Relaxed structures: In3CuAl3Ge2

In In3CuAl3Ge2, every Cu atom was replaced by Ni or Au. Each began in the structure of In3CuAl3Ge2, and the atoms and the lattice relaxed within its symmetry.

In3CuAl3Ge2 (P-62m), relaxed in r2SCAN (our DFT code):
{"group": "P-62m", "cell": {"a": 6.904, "c": 4.194}, "sites": [["Al", "3g", 0, 0.2387, 0.5], ["Cu", "1a", 0, 0, 0], ["Ge", "2d", "1/3", "2/3", 0.5], ["In", "3f", 0, 0.6127, 0]]}

In3CuAl3Ge2 (P-62m), relaxed in PBEsol (our DFT code):
{"group": "P-62m", "cell": {"a": 6.923, "c": 4.126}, "sites": [["Al", "3g", 0, 0.2382, 0.5], ["Cu", "1a", 0, 0, 0], ["Ge", "2d", "1/3", "2/3", 0.5], ["In", "3f", 0, 0.6101, 0]]}

In3CuAl3Ge2 (P-62m), relaxed in MS-PBEl (VASP):
{"group": "P-62m", "cell": {"a": 6.961, "c": 4.135}, "sites": [["Al", "3g", 0, 0.2391, 0.5], ["Cu", "1a", 0, 0, 0], ["Ge", "2d", "1/3", "2/3", 0.5], ["In", "3f", 0, 0.6105, 0]]}

In3CuAl3Ge2 (P-62m), relaxed in HSE06 (our DFT code):
{"group": "P-62m", "cell": {"a": 6.913, "c": 4.241}, "sites": [["Al", "3g", 0, 0.2406, 0.5], ["Cu", "1a", 0, 0, 0], ["Ge", "2d", "1/3", "2/3", 0.5], ["In", "3f", 0, 0.6102, 0]]}

In3NiAl3Ge2 (P-62m), relaxed in PBEsol (our DFT code):
{"group": "P-62m", "cell": {"a": 6.893, "c": 4.039}, "sites": [["Al", "3g", 0, 0.2337, 0.5], ["Ge", "2d", "1/3", "2/3", 0.5], ["In", "3f", 0, 0.6191, 0], ["Ni", "1a", 0, 0, 0]]}

In3NiAl3Ge2 (P-62m), relaxed in HSE06 (our DFT code):
{"group": "P-62m", "cell": {"a": 6.912, "c": 4.077}, "sites": [["Al", "3g", 0, 0.2337, 0.5], ["Ge", "2d", "1/3", "2/3", 0.5], ["In", "3f", 0, 0.6204, 0], ["Ni", "1a", 0, 0, 0]]}

In3AuAl3Ge2 (P-62m), relaxed in PBEsol (our DFT code):
{"group": "P-62m", "cell": {"a": 6.961, "c": 4.235}, "sites": [["Al", "3g", 0, 0.2466, 0.5], ["Au", "1a", 0, 0, 0], ["Ge", "2d", "1/3", "2/3", 0.5], ["In", "3f", 0, 0.5907, 0]]}

In3AuAl3Ge2 (P-62m), relaxed in MS-PBEl (VASP):
{"group": "P-62m", "cell": {"a": 6.981, "c": 4.254}, "sites": [["Al", "3g", 0, 0.2465, 0.5], ["Au", "1a", 0, 0, 0], ["Ge", "2d", "1/3", "2/3", 0.5], ["In", "3f", 0, 0.592, 0]]}

In3AuAl3Ge2 (P-62m), relaxed in HSE06 (our DFT code):
{"group": "P-62m", "cell": {"a": 6.986, "c": 4.28}, "sites": [["Al", "3g", 0, 0.2473, 0.5], ["Au", "1a", 0, 0, 0], ["Ge", "2d", "1/3", "2/3", 0.5], ["In", "3f", 0, 0.5927, 0]]}
